Computed properties of YMn2Ni2 (I4/mmm)

This crystal was built from YTi2Ni2 (I4/mmm) by replacing Ti by Mn.

How was it computed?
We optimised the atoms and lattice with plane-wave r2SCAN, keeping the symmetry. For comparison we relaxed it with the hybrid HSE06 and PBEsol.

Computing times, on virtual CPUs of a shared Intel Xeon server
Method | k-points | One run
r2SCAN | 9×9×9 | 2.7 min on 2 CPUs
PBEsol | 9×9×9 | 3.3 min on 1 CPU
HISS | 7×7×7 | 2.5 min on 8 CPUs
HSE06 | 7×7×7 | 2.8 min on 8 CPUs
One run is the wall time to compute the 5-atom cell from scratch, at fixed geometry with those k-points, plus any analysis of its bands, orbitals and charges, which differs between methods.

r2SCAN tends to overstate a metal's moments. The formation energy's elemental references include antiferromagnetic fcc Mn. HSE06 tends to make a metal's bands too wide and its moments too large, so a GGA is often nearer to measurement. The density of states is a broadened average over interpolated bands, and can be 20% or more from the value at the Fermi level itself. Bulk YMn2Ni2 was computed with parallel spins. At its relaxed geometry under PBEsol, the lower of two antiparallel starts ends about 30 meV per magnetic atom higher, and no other order was tried. That test may not hold for r2SCAN, which finds much larger moments.

Where are the atoms?
The crystal is tetragonal (I4/mmm). Its primitive cell in extended XYZ format, in Å:
5
Lattice="-3.924 0 0 0 3.924 0 1.962 -1.962 -5.2994" pbc="T T T"
Mn -1.962 0 -2.65
Mn 0 1.962 -2.65
Ni -1.962 1.962 -1.15
Ni 0 0 -4.15
Y 0 0 0

What does the calculation predict?
Property | r2SCAN | HSE06 | PBEsol
Formation energy (eV/atom) | −0.255 | −0.240 | −0.046
Spin moment per atom (μB) | 1.67 | 1.82 | 1.45
Volume per atom (Å³) | 16.32 | 17.05 | 15.25
Bulk modulus (GPa) | n/a | n/a | 123
Density of states at E_F (states/eV per atom) | 0.70 | 0.49 | 0.77

It has no band gap in r2SCAN. It has none in HISS or HSE06 either. The machine-learned potential PET-OMat-S disagrees on the bulk modulus, giving 81 GPa.

What is known of its stability?
At 0 K, r2SCAN finds no imaginary vibration at the zone centre.